Magnetic moments of Cu3MnO3 (P42/mnm)

The starting structure is that of Li3CuO3 (P42/mnm), with Cu replaced by Mn, and Li replaced by Cu.

VASP relaxed the atoms and the lattice in PBE+U, with PBE PAW potentials (O, Mn_pv, Cu), a 520 eV cutoff, Gaussian smearing of 0.05 eV, U = 3.9 eV on Mn d and 3×3×6 k-points along the computed cell's own vectors. r2SCAN was run once at that geometry, with no U, from the same starting spins. The spins are collinear and spin–orbit coupling is left out, so no moment has an orbital part. An atom's moment is the part within a sphere round it, so the atoms' moments needn't add up to the cell's. In a test, such moments on V to Ni lay typically 0.2 to 0.4 μB from measured ordered moments. In a test, a search of spin orders like the one below ended with antiparallel spins for three in four known antiferromagnets, and with parallel ones for seven in eight ferromagnets.

Computing times, on virtual CPUs of a shared Intel Xeon server
Method | k-points | Work | Runs | Total CPU time
PBE+U (VASP) | 3×3×6 | 1 cell of 28 atoms, relaxed | 6 | 4.8 h
r2SCAN (VASP) | 3×3×6 | 1 cell of 28 atoms, fixed geometry | 1 | 77 min
A total includes any relaxation, mostly from another method's geometry, and further runs for band edges, spin states, other properties or references, whose cells and meshes can differ.

A machine-learned potential finds that the relaxed structure, once disturbed, distorts and gains about 14 meV per atom or more. In a metal, r2SCAN tends to overstate moments. The PBE+U formation energy is against the pure elements, each relaxed by the same method but with no U on Mn. It includes the fitted corrections of Wang et al. (2021) that the Materials Project uses: −0.687 eV for each O and −1.668 eV for each Mn. In a test on known compounds, such values lay typically 0.05 eV per atom from measured enthalpies, and over 0.18 in one case of ten. It doesn't show whether the crystal is stable against other compounds.

The crystal is tetragonal, P42/mnm (No. 136), with a = 9.545 Å, c = 3.697 Å. These and the sites are of the conventional cell, and the computed one has 28 atoms.

Element | Site | Position | Spin moment in PBE+U (μB) | Spin moment in r2SCAN (μB)
O | 4g | 0.4033, 0.5967, 0 | −0.06 | 0.00
O | 8i | 0.1841, 0.3873, 0 | −0.05 | 0.00
Mn | 4f | 0.3888, 0.3888, 0 | 3.92 | 3.62
Cu | 4f | 0.1434, 0.1434, 0 | 0.07 | 0.15
Cu | 8i | 0.0799, 0.6601, 0 | 0.02 | 0.07

Property | Method and value
Net spin moment of the 28-atom cell | PBE+U gives 15.82 μB, r2SCAN gives 16.01 μB
Formation energy | PBE+U gives −0.934 eV/atom
Volume | PBE+U gives 12.03 Å³ per atom

In PBE+U the state given has parallel spins, and no gap or one of under 0.1 eV. Its spins started with sizes of 5 μB on Mn and 1 μB on Cu. The crystal was first relaxed from a start with parallel spins, and two other patterns of signs were then tried at that geometry. The first state is the one given. The nearest other had antiparallel spins that cancel, and lay within 1 meV per atom of Mn of it, above or below. So small a difference leaves the true order open. The relaxation kept the symmetry of the atoms and their starting spins. Any distortions of under 0.02 Å were then averaged out.